Relaxed structures: CrSiTe3

In a sheet of CrSiTe3, a fraction x of the Te atoms was replaced by S. Every composition used one cell of 10 atoms with 6 of these sites, and the atoms and the in-plane lattice relaxed.

A sheet of Cr2Si2Te5S, spin-polarized, relaxed in PBE (Quantum ESPRESSO):
10
Lattice="6.6509 0 0 -3.3254 5.8102 0 0 0 16.3718" pbc="T T F"
Te 4.184 0 6.426
Te 1.19 2.176 6.487
Te 4.516 3.634 6.487
Si 6.634 0 7.022
Cr 3.275 1.857 8.273
Cr -0.05 3.954 8.273
Si 0.177 0 9.288
S 2.337 0 9.619
Te -1.155 2.066 9.992
Te 2.171 3.744 9.992

A sheet of CrSiTeS2, spin-polarized, not the ground state, relaxed in PBE (Quantum ESPRESSO):
10
Lattice="6.2296 -0.0355 0 -3.1456 5.3772 0 0 0 16.1455" pbc="T T F"
Te -1.976 3.448 6.161
S 4.014 0.01 6.631
S 1.106 1.915 6.582
Si -0.043 0.115 6.958
Cr 3.113 1.764 8.073
Cr 0.072 3.52 8.073
Si 2.963 5.321 9.188
S 5.082 1.86 9.514
S 1.978 3.426 9.564
Te -0.89 5.329 9.985

A sheet of Cr2Si2TeS5, spin-polarized, not the ground state, relaxed in PBE (Quantum ESPRESSO):
10
Lattice="6.1157 0 0 -3.0579 5.2324 0 0 0 16.07" pbc="T T F"
S 3.997 0 6.512
S 1.103 1.818 6.465
S -1.955 3.414 6.465
Si 0.035 0 6.942
Cr 3.088 1.788 7.958
Cr 0.03 3.445 7.958
Si 5.978 0 9.16
S 4.971 1.894 9.485
S 1.913 3.338 9.485
Te 2.245 0 9.922

A sheet of CrSiS3, spin-polarized, not the ground state, relaxed in PBE (Quantum ESPRESSO):
10
Lattice="5.9418 0 0 -2.9709 5.1457 0 0 0 15.9946" pbc="T T F"
S 3.822 0 6.458
S 1.06 1.836 6.458
S -1.911 3.31 6.458
Si 0 0 6.892
Cr 2.971 1.715 7.997
Cr 0 3.43 7.997
Si 0 0 9.102
S 2.12 0 9.536
S -1.06 1.836 9.536
S 1.911 3.31 9.536
